Relaxed structures: Ti2Bi

In Ti2Bi, every Ti atom was replaced by Zr, La or Hf. Each began in the structure of Ti2Bi, and the atoms and the lattice relaxed within its symmetry.

Ti2Bi (I4/mmm), relaxed in rMS-RPBEl (VASP):
{"group": "I4/mmm", "cell": {"a": 4.088, "c": 14.573}, "sites": [["Bi", "4e", 0, 0, 0.3547], ["Ti", "4c", 0, 0.5, 0], ["Ti", "4e", 0, 0, 0.1576]]}

Zr2Bi (I4/mmm), relaxed in PBEsol (our DFT code):
{"group": "I4/mmm", "cell": {"a": 4.162, "c": 16.007}, "sites": [["Bi", "4e", 0, 0, 0.3603], ["Zr", "4c", 0, 0.5, 0], ["Zr", "4e", 0, 0, 0.1747]]}

Zr2Bi (I4/mmm), relaxed in rMS-RPBEl (VASP):
{"group": "I4/mmm", "cell": {"a": 4.202, "c": 16.172}, "sites": [["Bi", "4e", 0, 0, 0.3609], ["Zr", "4c", 0, 0.5, 0], ["Zr", "4e", 0, 0, 0.1755]]}

Zr2Bi (I4/mmm), relaxed in HSE06 (our DFT code):
{"group": "I4/mmm", "cell": {"a": 4.172, "c": 16.225}, "sites": [["Bi", "4e", 0, 0, 0.3617], ["Zr", "4c", 0, 0.5, 0], ["Zr", "4e", 0, 0, 0.1778]]}

La2Bi (I4/mmm), relaxed in rMS-RPBEl (VASP):
{"group": "I4/mmm", "cell": {"a": 4.696, "c": 18.517}, "sites": [["Bi", "4e", 0, 0, 0.3622], ["La", "4c", 0, 0.5, 0], ["La", "4e", 0, 0, 0.179]]}

La2Bi (I4/mmm), relaxed in HSE06 (our DFT code):
{"group": "I4/mmm", "cell": {"a": 4.7, "c": 18.539}, "sites": [["Bi", "4e", 0, 0, 0.3618], ["La", "4c", 0, 0.5, 0], ["La", "4e", 0, 0, 0.1791]]}

Hf2Bi (I4/mmm), relaxed in r2SCAN (our DFT code):
{"group": "I4/mmm", "cell": {"a": 4.318, "c": 15.185}, "sites": [["Bi", "4e", 0, 0, 0.3528], ["Hf", "4c", 0, 0.5, 0], ["Hf", "4e", 0, 0, 0.1561]]}

Hf2Bi (I4/mmm), relaxed in PBEsol (our DFT code):
{"group": "I4/mmm", "cell": {"a": 4.231, "c": 15.297}, "sites": [["Bi", "4e", 0, 0, 0.3544], ["Hf", "4c", 0, 0.5, 0], ["Hf", "4e", 0, 0, 0.1612]]}

Hf2Bi (I4/mmm), relaxed in rMS-RPBEl (VASP):
{"group": "I4/mmm", "cell": {"a": 4.248, "c": 15.397}, "sites": [["Bi", "4e", 0, 0, 0.3549], ["Hf", "4c", 0, 0.5, 0], ["Hf", "4e", 0, 0, 0.1623]]}

Hf2Bi (I4/mmm), relaxed in HSE06 (our DFT code):
{"group": "I4/mmm", "cell": {"a": 4.28, "c": 15.331}, "sites": [["Bi", "4e", 0, 0, 0.3552], ["Hf", "4c", 0, 0.5, 0], ["Hf", "4e", 0, 0, 0.1619]]}

Zr2Bi (I4/mmm), held on the lattice of Ti2Bi, relaxed in r2SCAN (our DFT code):
{"group": "I4/mmm", "cell": {"a": 4.147, "c": 14.268}, "sites": [["Bi", "4e", 0, 0, 0.3551], ["Zr", "4c", 0, 0.5, 0], ["Zr", "4e", 0, 0, 0.163]]}

Zr2Bi (I4/mmm), held on the lattice of Ti2Bi, relaxed in PBEsol (our DFT code):
{"group": "I4/mmm", "cell": {"a": 4.067, "c": 14.325}, "sites": [["Bi", "4e", 0, 0, 0.3553], ["Zr", "4c", 0, 0.5, 0], ["Zr", "4e", 0, 0, 0.1649]]}

Zr2Bi (I4/mmm), held on the lattice of Ti2Bi, relaxed in rMS-RPBEl (VASP):
{"group": "I4/mmm", "cell": {"a": 4.088, "c": 14.576}, "sites": [["Bi", "4e", 0, 0, 0.3564], ["Zr", "4c", 0, 0.5, 0], ["Zr", "4e", 0, 0, 0.1672]]}

Zr2Bi (I4/mmm), held on the lattice of Ti2Bi, relaxed in HSE06 (our DFT code):
{"group": "I4/mmm", "cell": {"a": 4.101, "c": 14.275}, "sites": [["Bi", "4e", 0, 0, 0.3561], ["Zr", "4c", 0, 0.5, 0], ["Zr", "4e", 0, 0, 0.1654]]}
